Relaxed structures: ScAgSn

In ScAgSn, every Sc atom was replaced by Ti, Y or Zr. Each began in the structure of ScAgSn, and the atoms and the lattice relaxed within its symmetry.

ScAgSn (F-43m), relaxed in rev-vdW-DF2 (VASP):
{"group": "F-43m", "cell": {"a": 6.473}, "sites": [["Ag", "4c", 0.25, 0.25, 0.25], ["Sc", "4a", 0, 0, 0], ["Sn", "4b", 0, 0, 0.5]]}

ScAgSn (F-43m), relaxed in OFR2 (VASP):
{"group": "F-43m", "cell": {"a": 6.434}, "sites": [["Ag", "4c", 0.25, 0.25, 0.25], ["Sc", "4a", 0, 0, 0], ["Sn", "4b", 0, 0, 0.5]]}

ScAgSn (F-43m), relaxed in HSE06 (our DFT code):
{"group": "F-43m", "cell": {"a": 6.484}, "sites": [["Ag", "4c", 0.25, 0.25, 0.25], ["Sc", "4a", 0, 0, 0], ["Sn", "4b", 0, 0, 0.5]]}

TiAgSn (F-43m), spin-polarized, not the ground state, relaxed in rev-vdW-DF2 (VASP):
{"group": "F-43m", "cell": {"a": 6.328}, "sites": [["Ag", "4c", 0.25, 0.25, 0.25], ["Sn", "4b", 0, 0, 0.5], ["Ti", "4a", 0, 0, 0]]}

TiAgSn (F-43m), spin-polarized, not the ground state, relaxed in OFR2 (VASP):
{"group": "F-43m", "cell": {"a": 6.296}, "sites": [["Ag", "4c", 0.25, 0.25, 0.25], ["Sn", "4b", 0, 0, 0.5], ["Ti", "4a", 0, 0, 0]]}

TiAgSn (F-43m), spin-polarized, not the ground state, relaxed in HSE06 (our DFT code):
{"group": "F-43m", "cell": {"a": 6.341}, "sites": [["Ag", "4c", 0.25, 0.25, 0.25], ["Sn", "4b", 0, 0, 0.5], ["Ti", "4a", 0, 0, 0]]}

YAgSn (F-43m), relaxed in rev-vdW-DF2 (VASP):
{"group": "F-43m", "cell": {"a": 6.693}, "sites": [["Ag", "4c", 0.25, 0.25, 0.25], ["Sn", "4b", 0, 0, 0.5], ["Y", "4a", 0, 0, 0]]}

YAgSn (F-43m), relaxed in OFR2 (VASP):
{"group": "F-43m", "cell": {"a": 6.649}, "sites": [["Ag", "4c", 0.25, 0.25, 0.25], ["Sn", "4b", 0, 0, 0.5], ["Y", "4a", 0, 0, 0]]}

YAgSn (F-43m), relaxed in HSE06 (our DFT code):
{"group": "F-43m", "cell": {"a": 6.713}, "sites": [["Ag", "4c", 0.25, 0.25, 0.25], ["Sn", "4b", 0, 0, 0.5], ["Y", "4a", 0, 0, 0]]}

ZrAgSn (F-43m), relaxed in rev-vdW-DF2 (VASP):
{"group": "F-43m", "cell": {"a": 6.482}, "sites": [["Ag", "4c", 0.25, 0.25, 0.25], ["Sn", "4b", 0, 0, 0.5], ["Zr", "4a", 0, 0, 0]]}

ZrAgSn (F-43m), relaxed in OFR2 (VASP):
{"group": "F-43m", "cell": {"a": 6.444}, "sites": [["Ag", "4c", 0.25, 0.25, 0.25], ["Sn", "4b", 0, 0, 0.5], ["Zr", "4a", 0, 0, 0]]}

ZrAgSn (F-43m), relaxed in HSE06 (our DFT code):
{"group": "F-43m", "cell": {"a": 6.475}, "sites": [["Ag", "4c", 0.25, 0.25, 0.25], ["Sn", "4b", 0, 0, 0.5], ["Zr", "4a", 0, 0, 0]]}

TiAgSn (F-43m), held on the lattice of ScAgSn, spin-polarized, relaxed in PBEsol (our DFT code):
{"group": "F-43m", "cell": {"a": 6.425}, "sites": [["Ag", "4c", 0.25, 0.25, 0.25], ["Sn", "4b", 0, 0, 0.5], ["Ti", "4a", 0, 0, 0]]}

TiAgSn (F-43m), held on the lattice of ScAgSn, spin-polarized, relaxed in rev-vdW-DF2 (VASP):
{"group": "F-43m", "cell": {"a": 6.473}, "sites": [["Ag", "4c", 0.25, 0.25, 0.25], ["Sn", "4b", 0, 0, 0.5], ["Ti", "4a", 0, 0, 0]]}

TiAgSn (F-43m), held on the lattice of ScAgSn, spin-polarized, relaxed in OFR2 (VASP):
{"group": "F-43m", "cell": {"a": 6.434}, "sites": [["Ag", "4c", 0.25, 0.25, 0.25], ["Sn", "4b", 0, 0, 0.5], ["Ti", "4a", 0, 0, 0]]}

TiAgSn (F-43m), held on the lattice of ScAgSn, spin-polarized, relaxed in HSE06 (our DFT code):
{"group": "F-43m", "cell": {"a": 6.484}, "sites": [["Ag", "4c", 0.25, 0.25, 0.25], ["Sn", "4b", 0, 0, 0.5], ["Ti", "4a", 0, 0, 0]]}
